Relaxed structures: AlPO4

In AlPO4, every P atom was replaced by N, As or Sb. Each began in the structure of AlPO4, and the atoms and the lattice relaxed within its symmetry.

AlPO4 (P21), relaxed in HISS+SOC:
{"group": "P2_1", "cell": {"a": 5.109, "b": 8.454, "c": 5.156, "beta": 119.64}, "sites": [["Al", "2a", 0.105, 0.5007, 0.3318], ["O", "2a", 0.0401, 0.0338, 0.433], ["O", "2a", 0.1487, 0.0697, 0.0203], ["O", "2a", 0.1572, 0.3004, 0.3196], ["O", "2a", 0.4424, 0.5998, 0.4587], ["P", "2a", 0.2254, 0.1261, 0.3288]]}

AlNO4 (P21), relaxed in HSE06:
{"group": "P2_1", "cell": {"a": 4.486, "b": 7.645, "c": 4.513, "beta": 119.76}, "sites": [["Al", "2a", 0.352, 0.498, 0.0907], ["N", "2a", 0.3102, 0.8728, 0.2363], ["O", "2a", 0.0188, 0.8979, 0.2496], ["O", "2a", 0.3011, 0.7253, 0.0744], ["O", "2a", 0.3459, 0.0075, 0.0589], ["O", "2a", 0.4223, 0.3679, 0.4423]]}

AlNO4 (P21), relaxed in r2SCAN:
{"group": "P2_1", "cell": {"a": 4.459, "b": 7.625, "c": 4.496, "beta": 119.69}, "sites": [["Al", "2a", 0.2685, 0.002, 0.9132], ["N", "2a", 0.068, 0.6275, 0.7602], ["O", "2a", 0.0171, 0.6339, 0.4363], ["O", "2a", 0.2312, 0.7737, 0.9301], ["O", "2a", 0.2437, 0.1053, 0.2569], ["O", "2a", 0.2773, 0.488, 0.9374]]}

AlNO4 (P21), relaxed in HISS+SOC:
{"group": "P2_1", "cell": {"a": 4.47, "b": 7.623, "c": 4.497, "beta": 119.69}, "sites": [["Al", "2a", 0.3506, 0.4984, 0.0888], ["N", "2a", 0.3108, 0.8728, 0.2384], ["O", "2a", 0.02, 0.8988, 0.2494], ["O", "2a", 0.3018, 0.7247, 0.0811], ["O", "2a", 0.3478, 0.0053, 0.0606], ["O", "2a", 0.4244, 0.3694, 0.4416]]}

AlAsO4 (P21), relaxed in HISS+SOC:
{"group": "P2_1", "cell": {"a": 5.181, "b": 8.699, "c": 5.247, "beta": 119.56}, "sites": [["Al", "2a", 0.0841, 0.5, 0.3304], ["As", "2a", 0.2445, 0.1261, 0.3264], ["O", "2a", 0.0364, 0.0196, 0.4157], ["O", "2a", 0.1515, 0.3082, 0.308], ["O", "2a", 0.1945, 0.068, 0.0049], ["O", "2a", 0.4006, 0.6086, 0.4267]]}

AlSbO4 (P21), relaxed in HSE06:
{"group": "P2_1", "cell": {"a": 5.458, "b": 9.212, "c": 5.498, "beta": 119.61}, "sites": [["Al", "2a", 0.2446, 0.0005, 0.3272], ["O", "2a", 0.0273, 0.8926, 0.4034], ["O", "2a", 0.148, 0.1806, 0.3063], ["O", "2a", 0.2069, 0.9384, 0.0099], ["O", "2a", 0.4013, 0.4831, 0.418], ["Sb", "2a", 0.0834, 0.3744, 0.3299]]}

AlSbO4 (P21), relaxed in PBEsol:
{"group": "P2_1", "cell": {"a": 5.382, "b": 9.119, "c": 5.434, "beta": 119.44}, "sites": [["Al", "2a", 0.2604, 0.0009, 0.3239], ["O", "2a", 0.0429, 0.8818, 0.391], ["O", "2a", 0.14, 0.1794, 0.2983], ["O", "2a", 0.2412, 0.9394, 0.0082], ["O", "2a", 0.3799, 0.4935, 0.4121], ["Sb", "2a", 0.0663, 0.3745, 0.3318]]}

AlSbO4 (P21), relaxed in r2SCAN:
{"group": "P2_1", "cell": {"a": 5.36, "b": 9.036, "c": 5.445, "beta": 119.28}, "sites": [["Al", "2a", 0.267, 0.0009, 0.3245], ["O", "2a", 0.0565, 0.8804, 0.3993], ["O", "2a", 0.1416, 0.1794, 0.2992], ["O", "2a", 0.2438, 0.9392, 0.0092], ["O", "2a", 0.3727, 0.4952, 0.4173], ["Sb", "2a", 0.0593, 0.3744, 0.3301]]}

AlSbO4 (P21), relaxed in HISS+SOC:
{"group": "P2_1", "cell": {"a": 5.494, "b": 9.242, "c": 5.523, "beta": 119.73}, "sites": [["Al", "2a", 0.2349, 0.0003, 0.3292], ["O", "2a", 0.0188, 0.8995, 0.4121], ["O", "2a", 0.1526, 0.1813, 0.3118], ["O", "2a", 0.1842, 0.9378, 0.0103], ["O", "2a", 0.4147, 0.4764, 0.4232], ["Sb", "2a", 0.0942, 0.3742, 0.3294]]}

AlAsO4 (P21), held on the lattice of AlPO4, relaxed in HSE06:
{"group": "P2_1", "cell": {"a": 5.082, "b": 8.449, "c": 5.139, "beta": 119.57}, "sites": [["Al", "2a", 0.0525, 0.4999, 0.3276], ["As", "2a", 0.277, 0.1261, 0.3287], ["O", "2a", 0.0698, 0.0036, 0.4099], ["O", "2a", 0.1484, 0.3086, 0.2981], ["O", "2a", 0.2506, 0.0678, 0.0068], ["O", "2a", 0.3586, 0.6245, 0.411]]}

AlAsO4 (P21), held on the lattice of AlPO4, relaxed in PBEsol:
{"group": "P2_1", "cell": {"a": 5.046, "b": 8.43, "c": 5.121, "beta": 119.49}, "sites": [["Al", "2a", 0.0459, 0.4999, 0.3292], ["As", "2a", 0.2822, 0.1261, 0.3255], ["O", "2a", 0.0722, 0.9979, 0.401], ["O", "2a", 0.1421, 0.3085, 0.291], ["O", "2a", 0.2666, 0.0692, 0.003], ["O", "2a", 0.3494, 0.629, 0.4065]]}

AlAsO4 (P21), held on the lattice of AlPO4, relaxed in r2SCAN:
{"group": "P2_1", "cell": {"a": 4.982, "b": 8.301, "c": 5.095, "beta": 119.13}, "sites": [["Al", "2a", 0.0353, 0.4994, 0.3283], ["As", "2a", 0.2919, 0.1262, 0.324], ["O", "2a", 0.0859, 0.9948, 0.4031], ["O", "2a", 0.1433, 0.3085, 0.2887], ["O", "2a", 0.2778, 0.0694, 0.0025], ["O", "2a", 0.339, 0.6322, 0.4107]]}

AlAsO4 (P21), held on the lattice of AlPO4, relaxed in HISS+SOC:
{"group": "P2_1", "cell": {"a": 5.102, "b": 8.439, "c": 5.157, "beta": 119.6}, "sites": [["Al", "2a", 0.0571, 0.5001, 0.3303], ["As", "2a", 0.272, 0.126, 0.327], ["O", "2a", 0.069, 0.0063, 0.4131], ["O", "2a", 0.1502, 0.3084, 0.3026], ["O", "2a", 0.2369, 0.0687, 0.0047], ["O", "2a", 0.3661, 0.6211, 0.4203]]}
